Relaxed structures: Al2PAs

Biaxial strain was applied to Al2PAs in the (001) plane. Positive strain is tensile. The atoms and the rest of the lattice relaxed, so that the only stress is the imposed one.

Al2PAs (P-4m2), +1.5% biaxial strain in the (001) plane, relaxed in PBEsol (Quantum ESPRESSO):
{"group": "P-4m2", "cell": {"a": 4.0, "c": 5.483}, "sites": [["Al", "2g", 0, 0.5, 0.241], ["As", "1d", 0, 0, 0.5], ["P", "1b", 0.5, 0.5, 0]]}

Al2PAs (P-4m2), +1.5% biaxial strain in the (001) plane, relaxed in RPBE (ABINIT):
{"group": "P-4m2", "cell": {"a": 4.057, "c": 5.576}, "sites": [["Al", "2g", 0, 0.5, 0.241], ["As", "1d", 0, 0, 0.5], ["P", "1b", 0.5, 0.5, 0]]}

Al2PAs (P-4m2), +1.5% biaxial strain in the (001) plane, relaxed in LDA (CP2K):
{"group": "P-4m2", "cell": {"a": 3.969, "c": 5.445}, "sites": [["Al", "2g", 0, 0.5, 0.2416], ["As", "1d", 0, 0, 0.5], ["P", "1b", 0.5, 0.5, 0]]}

Al2PAs (P-4m2), +3% biaxial strain in the (001) plane, relaxed in PBEsol (Quantum ESPRESSO):
{"group": "P-4m2", "cell": {"a": 4.059, "c": 5.392}, "sites": [["Al", "2g", 0, 0.5, 0.2408], ["As", "1d", 0, 0, 0.5], ["P", "1b", 0.5, 0.5, 0]]}

Al2PAs (P-4m2), +3% biaxial strain in the (001) plane, relaxed in RPBE (ABINIT):
{"group": "P-4m2", "cell": {"a": 4.117, "c": 5.494}, "sites": [["Al", "2g", 0, 0.5, 0.2408], ["As", "1d", 0, 0, 0.5], ["P", "1b", 0.5, 0.5, 0]]}

Al2PAs (P-4m2), +3% biaxial strain in the (001) plane, relaxed in LDA (CP2K):
{"group": "P-4m2", "cell": {"a": 4.027, "c": 5.359}, "sites": [["Al", "2g", 0, 0.5, 0.2414], ["As", "1d", 0, 0, 0.5], ["P", "1b", 0.5, 0.5, 0]]}

Al2PAs (P-4m2), +4.5% biaxial strain in the (001) plane, relaxed in PBEsol (Quantum ESPRESSO):
{"group": "P-4m2", "cell": {"a": 4.118, "c": 5.297}, "sites": [["Al", "2g", 0, 0.5, 0.2405], ["As", "1d", 0, 0, 0.5], ["P", "1b", 0.5, 0.5, 0]]}

Al2PAs (P-4m2), +4.5% biaxial strain in the (001) plane, relaxed in RPBE (ABINIT):
{"group": "P-4m2", "cell": {"a": 4.177, "c": 5.409}, "sites": [["Al", "2g", 0, 0.5, 0.2406], ["As", "1d", 0, 0, 0.5], ["P", "1b", 0.5, 0.5, 0]]}

Al2PAs (P-4m2), +4.5% biaxial strain in the (001) plane, relaxed in LDA (CP2K):
{"group": "P-4m2", "cell": {"a": 4.086, "c": 5.269}, "sites": [["Al", "2g", 0, 0.5, 0.2412], ["As", "1d", 0, 0, 0.5], ["P", "1b", 0.5, 0.5, 0]]}

Al2PAs (P-4m2), +4.5% biaxial strain in the (001) plane, other dimensions held, relaxed in PBEsol (Quantum ESPRESSO):
{"group": "P-4m2", "cell": {"a": 4.118, "c": 5.57}, "sites": [["Al", "2g", 0, 0.5, 0.2412], ["As", "1d", 0, 0, 0.5], ["P", "1b", 0.5, 0.5, 0]]}

Al2PAs (P-4m2), +4.5% biaxial strain in the (001) plane, other dimensions held, relaxed in RPBE (ABINIT):
{"group": "P-4m2", "cell": {"a": 4.177, "c": 5.655}, "sites": [["Al", "2g", 0, 0.5, 0.2411], ["As", "1d", 0, 0, 0.5], ["P", "1b", 0.5, 0.5, 0]]}

Al2PAs (P-4m2), +4.5% biaxial strain in the (001) plane, other dimensions held, relaxed in LDA (CP2K):
{"group": "P-4m2", "cell": {"a": 4.086, "c": 5.528}, "sites": [["Al", "2g", 0, 0.5, 0.2418], ["As", "1d", 0, 0, 0.5], ["P", "1b", 0.5, 0.5, 0]]}
